Hexagonal LaCo3PtC from first principles

The starting structure is that of PrPt4B (P6/mmm), with the Pt on one of its sites replaced by Co, B replaced by C, and Pr replaced by La.

Method
VASP relaxed the atoms and the lattice in PBE, with PBE PAW potentials (C, Co, La, Pt), a 520 eV cutoff, Gaussian smearing of 0.1 eV and 6×6×2 k-points along the computed cell's own vectors. The spins are collinear and spin–orbit coupling is left out, so no moment has an orbital part. An atom's moment is the part within a sphere round it, so the atoms' moments needn't add up to the cell's. In a test, a search of spin orders like the one below ended with antiparallel spins for three in four known antiferromagnets, and with parallel ones for seven in eight ferromagnets.

Computing times, on virtual CPUs of a shared Intel Xeon server
Method | k-points | Work | Runs | Total CPU time
PBE (VASP) | 6×6×2 | 1 cell of 24 atoms, relaxed | 7 | 5.2 h
A total includes any relaxation, mostly from another method's geometry, and further runs for band edges, spin states, other properties or references, whose cells and meshes can differ.

The PBE formation energy is against the pure elements, each relaxed by the same method, and has no fitted corrections. In a test on known compounds, such values lay typically 0.05 eV per atom from measured enthalpies, and over 0.18 in one case of ten. It doesn't show whether the crystal is stable against other compounds.

Structure
The crystal is hexagonal (P6/mmm). Its 24-atom cell in JSON:
{"lattice_angstrom": [[5.1983, 0.0, 0.0], [-2.5992, 4.5019, 0.0], [0.0, 0.0, 13.8429]], "species": ["C", "C", "C", "C", "Co", "Co", "Co", "Co", "Co", "Co", "Co", "Co", "Co", "Co", "Co", "Co", "La", "La", "La", "La", "Pt", "Pt", "Pt", "Pt"], "fractional": [[0.6667, 0.3333, 0.25], [0.3333, 0.6667, 0.25], [0.6667, 0.3333, 0.75], [0.3333, 0.6667, 0.75], [0.5, 0.5, 0.1582], [0.5, 0.0, 0.1582], [0.5, 0.0, 0.3418], [0.5, 0.5, 0.3418], [0.0, 0.5, 0.3418], [0.0, 0.5, 0.1582], [0.5, 0.5, 0.6582], [0.5, 0.0, 0.6582], [0.5, 0.0, 0.8418], [0.5, 0.5, 0.8418], [0.0, 0.5, 0.8418], [0.0, 0.5, 0.6582], [0.0, 0.0, 0.25], [0.0, 0.0, 0.0], [0.0, 0.0, 0.75], [0.0, 0.0, 0.5], [0.6667, 0.3333, 0.0], [0.3333, 0.6667, 0.0], [0.6667, 0.3333, 0.5], [0.3333, 0.6667, 0.5]]}

Spin moments in μB, in the same order of atoms:
PBE: −0.01 −0.01 0.01 0.01 0.29 0.29 0.29 0.29 0.29 0.29 −0.29 −0.29 −0.29 −0.29 −0.29 −0.29 −0.05 0.00 0.05 0.00 0.00 0.00 0.00 0.00

Results
Net spin moment of the 24-atom cell: PBE gives 0.00 μB
Formation energy: PBE gives −0.293 eV/atom
Volume: PBE gives 13.50 Å³ per atom

In PBE the state given has antiparallel spins that cancel, and no gap or one of under 0.1 eV. Its spins started with sizes of 2.5 μB on Co. The cell was doubled to hold this order. The crystal was first relaxed from a start with parallel spins, and two other patterns of signs were then tried at that geometry. The lower lay 2 meV per atom of Co below the first state, so it was relaxed in its turn and is the one given. The first had parallel spins, with a net moment of 1.60 μB for this cell. So small a difference leaves the true order open. The relaxation kept the symmetry of the atoms and their starting spins. Any distortions of under 0.02 Å were then averaged out.